Relaxed structures: Mg2HgCdTe4

In Mg2HgCdTe4, every Te atom was replaced by S or Se. Each began in the structure of Mg2HgCdTe4, and the atoms and the lattice relaxed within its symmetry.

Mg2HgCdTe4 (P3m1), relaxed in PBEsol+D3 (SIESTA):
{"group": "P3m1", "cell": {"a": 4.579, "c": 14.757}, "sites": [["Cd", "1a", 0, 0, 0.2504], ["Hg", "1a", 0, 0, 0.7504], ["Mg", "1c", "2/3", "1/3", 0.4964], ["Mg", "1c", "2/3", "1/3", 0.9985], ["Te", "1a", 0, 0, 0.4405], ["Te", "1a", 0, 0, 0.9414], ["Te", "1c", "2/3", "1/3", 0.1871], ["Te", "1c", "2/3", "1/3", 0.6854]]}

Mg2HgCdSe4 (P3m1), relaxed in HSE06 (VASP):
{"group": "P3m1", "cell": {"a": 4.294, "c": 13.913}, "sites": [["Cd", "1a", 0, 0, 0.2506], ["Hg", "1a", 0, 0, 0.752], ["Mg", "1c", "2/3", "1/3", 0.4969], ["Mg", "1c", "2/3", "1/3", 0.9981], ["Se", "1a", 0, 0, 0.442], ["Se", "1a", 0, 0, 0.9439], ["Se", "1c", "2/3", "1/3", 0.1837], ["Se", "1c", "2/3", "1/3", 0.6829]]}

Mg2HgCdSe4 (P3m1), relaxed in PBEsol (VASP):
{"group": "P3m1", "cell": {"a": 4.279, "c": 13.823}, "sites": [["Cd", "1a", 0, 0, 0.2505], ["Hg", "1a", 0, 0, 0.7519], ["Mg", "1c", "2/3", "1/3", 0.4961], ["Mg", "1c", "2/3", "1/3", 0.998], ["Se", "1a", 0, 0, 0.4415], ["Se", "1a", 0, 0, 0.9441], ["Se", "1c", "2/3", "1/3", 0.1847], ["Se", "1c", "2/3", "1/3", 0.6832]]}

Mg2HgCdSe4 (P3m1), relaxed in r2SCAN (VASP):
{"group": "P3m1", "cell": {"a": 4.29, "c": 13.922}, "sites": [["Cd", "1a", 0, 0, 0.2509], ["Hg", "1a", 0, 0, 0.7526], ["Mg", "1c", "2/3", "1/3", 0.4964], ["Mg", "1c", "2/3", "1/3", 0.9981], ["Se", "1a", 0, 0, 0.442], ["Se", "1a", 0, 0, 0.9447], ["Se", "1c", "2/3", "1/3", 0.1834], ["Se", "1c", "2/3", "1/3", 0.682]]}

Mg2HgCdSe4 (P3m1), relaxed in PBEsol+D3 (SIESTA):
{"group": "P3m1", "cell": {"a": 4.279, "c": 13.657}, "sites": [["Cd", "1a", 0, 0, 0.25], ["Hg", "1a", 0, 0, 0.7513], ["Mg", "1c", "2/3", "1/3", 0.4944], ["Mg", "1c", "2/3", "1/3", 0.9971], ["Se", "1a", 0, 0, 0.4429], ["Se", "1a", 0, 0, 0.9457], ["Se", "1c", "2/3", "1/3", 0.1855], ["Se", "1c", "2/3", "1/3", 0.6831]]}
